Relaxed structures: Si2CGe

Films of Si2CGe with (11-20) faces were cut to different thicknesses. Each has the bulk's composition, and bare surfaces. Indices refer to the conventional cell of the ordered crystal (P3m1). The in-plane lattice was held at the bulk's, and all atoms relaxed.

The (11-20) surface of Si2CGe (P3m1), 3.5 Å film, relaxed in PBE:
8
Lattice="5.9548 0 0 0 5.9988 0 0 0 14.732" pbc="T T F"
Ge 0.864 0.749 5.929
Si 2.96 0.75 7.111
C 3.881 2.25 7.364
Si 5.693 2.25 7.365
C 3.881 5.249 7.368
Si 5.693 5.249 7.367
Si 2.96 3.749 7.621
Ge 0.864 3.749 8.803

The (11-20) surface of Si2CGe (P3m1), 5.2 Å film, relaxed in PBE:
12
Lattice="5.9548 0 0 0 5.9988 0 0 0 16.464" pbc="T T F"
Ge 0.817 1.309 5.91
Si 5.632 5.28 6.664
C 3.851 5.083 6.78
Si 2.939 0.675 7.007
Si 5.683 1.576 8.232
C 3.815 1.989 8.232
Ge 0.881 3.803 8.232
Si 3.338 3.93 8.232
Si 2.939 0.675 9.456
C 3.851 5.083 9.684
Si 5.632 5.28 9.8
Ge 0.817 1.309 10.554

The (11-20) surface of Si2CGe (P3m1), 6.9 Å film, relaxed in PBE:
16
Lattice="5.9548 0 0 0 5.9988 0 0 0 18.1959" pbc="T T F"
Ge 0.79 1.191 5.685
Si 5.673 5.352 6.783
Si 2.879 0.74 7.042
C 3.866 5.201 7.042
Si 5.699 1.729 7.937
C 3.787 1.987 8.181
Ge 0.817 3.857 8.272
Si 3.285 3.938 8.307
Ge 0.817 0.857 9.924
Si 3.285 0.939 9.889
C 3.787 4.987 10.015
Si 5.699 4.728 10.259
C 3.866 2.201 11.154
Si 2.879 3.739 11.154
Si 5.673 2.352 11.413
Ge 0.79 4.191 12.511

The (11-20) surface of Si2CGe (P3m1), 8.7 Å film, relaxed in PBE:
20
Lattice="5.9548 0 0 0 5.9988 0 0 0 19.9279" pbc="T T F"
Ge 0.795 1.308 5.762
Si 5.639 5.392 6.681
C 3.856 5.218 7.029
Si 2.86 0.747 7.127
Si 5.675 1.757 8.015
Ge 0.84 3.869 8.044
C 3.769 2.001 8.318
Si 3.265 3.965 8.316
Ge 0.808 0.889 9.964
Si 3.275 0.926 9.964
Si 5.725 4.772 9.964
C 3.785 4.886 9.964
C 3.769 2.001 11.61
Si 3.265 3.965 11.612
Si 5.675 1.757 11.913
Ge 0.84 3.869 11.884
Si 2.86 0.747 12.801
C 3.856 5.218 12.899
Si 5.639 5.392 13.247
Ge 0.795 1.308 14.165
